Relaxed structures: GaP

A uniaxial stress strained GaP along [11-20]. Positive strain is tensile. The atoms and the rest of the lattice relaxed, so that the only stress is the imposed one.

GaP (P63mc), relaxed in MS2 (GPAW):
{"group": "P6_3mc", "cell": {"a": 3.873, "c": 6.38}, "sites": [["Ga", "2b", "1/3", "2/3", 0], ["P", "2b", "1/3", "2/3", 0.374]]}

GaP (P63mc), relaxed in PBE (CP2K):
{"group": "P6_3mc", "cell": {"a": 3.891, "c": 6.416}, "sites": [["Ga", "2b", "1/3", "2/3", 0.0001], ["P", "2b", "1/3", "2/3", 0.3739]]}

GaP (P63mc), -1% uniaxial strain along [11-20], relaxed in PBEsol (VASP):
{"group": "Cmc2_1", "cell": {"a": 3.792, "b": 6.654, "c": 6.323}, "sites": [["Ga", "4a", 0, 0.3333, 0.4996], ["P", "4a", 0, 0.3348, 0.1264]]}

GaP (P63mc), -0.5% uniaxial strain along [11-20], relaxed in PBEsol (VASP):
{"group": "Cmc2_1", "cell": {"a": 3.811, "b": 6.645, "c": 6.319}, "sites": [["Ga", "4a", 0, 0.3333, 0.4998], ["P", "4a", 0, 0.3341, 0.1262]]}

GaP (P63mc), -0.5% uniaxial strain along [11-20], relaxed in PBE (CP2K):
{"group": "Cmc2_1", "cell": {"a": 3.871, "b": 6.747, "c": 6.421}, "sites": [["Ga", "4a", 0, 0.3333, 0.4997], ["P", "4a", 0, 0.334, 0.1263]]}

GaP (P63mc), +0.5% uniaxial strain along [11-20], relaxed in PBEsol (VASP):
{"group": "Cmc2_1", "cell": {"a": 3.85, "b": 6.625, "c": 6.311}, "sites": [["Ga", "4a", 0, 0.3334, 0.0001], ["P", "4a", 0, 0.3326, 0.6259]]}

GaP (P63mc), +0.5% uniaxial strain along [11-20], relaxed in PBE (CP2K):
{"group": "Cmc2_1", "cell": {"a": 3.91, "b": 6.73, "c": 6.411}, "sites": [["Ga", "4a", 0, 0.3333, 0.0002], ["P", "4a", 0, 0.3327, 0.6258]]}

GaP (P63mc), +1% uniaxial strain along [11-20], relaxed in PBEsol (VASP):
{"group": "Cmc2_1", "cell": {"a": 3.869, "b": 6.615, "c": 6.307}, "sites": [["Ga", "4a", 0, 0.3334, 0.0003], ["P", "4a", 0, 0.3318, 0.6257]]}

GaP (P63mc), +1% uniaxial strain along [11-20], relaxed in MS2 (GPAW):
{"group": "Cmc2_1", "cell": {"a": 3.912, "b": 6.687, "c": 6.37}, "sites": [["Ga", "4a", 0, 0.3335, 0.0004], ["P", "4a", 0, 0.3317, 0.6256]]}

GaP (P63mc), +1% uniaxial strain along [11-20], relaxed in PBE (CP2K):
{"group": "Cmc2_1", "cell": {"a": 3.93, "b": 6.721, "c": 6.406}, "sites": [["Ga", "4a", 0, 0.3331, 0.0004], ["P", "4a", 0, 0.3322, 0.6256]]}

GaP (P63mc), +1% uniaxial strain along [11-20], other dimensions held, relaxed in PBEsol (VASP):
{"group": "Cmc2_1", "cell": {"a": 3.869, "b": 6.635, "c": 6.315}, "sites": [["Ga", "4a", 0, 0.3334, 0.0003], ["P", "4a", 0, 0.3322, 0.6257]]}

GaP (P63mc), +1% uniaxial strain along [11-20], other dimensions held, relaxed in PBE (CP2K):
{"group": "Cmc2_1", "cell": {"a": 3.93, "b": 6.739, "c": 6.416}, "sites": [["Ga", "4a", 0, 0.3333, 0.0004], ["P", "4a", 0, 0.3323, 0.6256]]}
